Relaxed structures: GeSi9C2

Biaxial strain was applied to GeSi9C2 in the (0001) plane. Positive strain is tensile. The atoms and the rest of the lattice relaxed, so that the only stress is the imposed one.

GeSi9C2 (P3m1), +0.75% biaxial strain in the (0001) plane, relaxed in PBE (GPAW):
{"group": "P3m1", "cell": {"a": 3.676, "c": 18.272}, "sites": [["C", "1c", "2/3", "1/3", 0.476], ["C", "1c", "2/3", "1/3", 0.5619], ["Ge", "1a", 0, 0, 0.7273], ["Si", "1a", 0, 0, 0.1353], ["Si", "1a", 0, 0, 0.2644], ["Si", "1a", 0, 0, 0.5953], ["Si", "1b", "1/3", "2/3", 0.3126], ["Si", "1b", "1/3", "2/3", 0.4418], ["Si", "1b", "1/3", "2/3", 0.781], ["Si", "1b", "1/3", "2/3", 0.9094], ["Si", "1c", "2/3", "1/3", 0.087], ["Si", "1c", "2/3", "1/3", 0.958]]}

GeSi9C2 (P3m1), +1.5% biaxial strain in the (0001) plane, relaxed in PBE (GPAW):
{"group": "P3m1", "cell": {"a": 3.703, "c": 18.221}, "sites": [["C", "1c", "2/3", "1/3", 0.4761], ["C", "1c", "2/3", "1/3", 0.5618], ["Ge", "1a", 0, 0, 0.728], ["Si", "1a", 0, 0, 0.1349], ["Si", "1a", 0, 0, 0.2644], ["Si", "1a", 0, 0, 0.5955], ["Si", "1b", "1/3", "2/3", 0.312], ["Si", "1b", "1/3", "2/3", 0.4416], ["Si", "1b", "1/3", "2/3", 0.7809], ["Si", "1b", "1/3", "2/3", 0.9098], ["Si", "1c", "2/3", "1/3", 0.0872], ["Si", "1c", "2/3", "1/3", 0.9578]]}

GeSi9C2 (P3m1), +2.25% biaxial strain in the (0001) plane, relaxed in PBE (GPAW):
{"group": "P3m1", "cell": {"a": 3.731, "c": 18.17}, "sites": [["C", "1c", "2/3", "1/3", 0.4762], ["C", "1c", "2/3", "1/3", 0.5617], ["Ge", "1a", 0, 0, 0.7286], ["Si", "1a", 0, 0, 0.1345], ["Si", "1a", 0, 0, 0.2645], ["Si", "1a", 0, 0, 0.5957], ["Si", "1b", "1/3", "2/3", 0.3115], ["Si", "1b", "1/3", "2/3", 0.4415], ["Si", "1b", "1/3", "2/3", 0.7808], ["Si", "1b", "1/3", "2/3", 0.9102], ["Si", "1c", "2/3", "1/3", 0.0875], ["Si", "1c", "2/3", "1/3", 0.9575]]}

GeSi9C2 (P3m1), +2.25% biaxial strain in the (0001) plane, other dimensions held, relaxed in PBE (GPAW):
{"group": "P3m1", "cell": {"a": 3.731, "c": 18.326}, "sites": [["C", "1c", "2/3", "1/3", 0.4764], ["C", "1c", "2/3", "1/3", 0.5614], ["Ge", "1a", 0, 0, 0.7283], ["Si", "1a", 0, 0, 0.1347], ["Si", "1a", 0, 0, 0.2644], ["Si", "1a", 0, 0, 0.5956], ["Si", "1b", "1/3", "2/3", 0.3117], ["Si", "1b", "1/3", "2/3", 0.4415], ["Si", "1b", "1/3", "2/3", 0.7809], ["Si", "1b", "1/3", "2/3", 0.91], ["Si", "1c", "2/3", "1/3", 0.0873], ["Si", "1c", "2/3", "1/3", 0.9576]]}
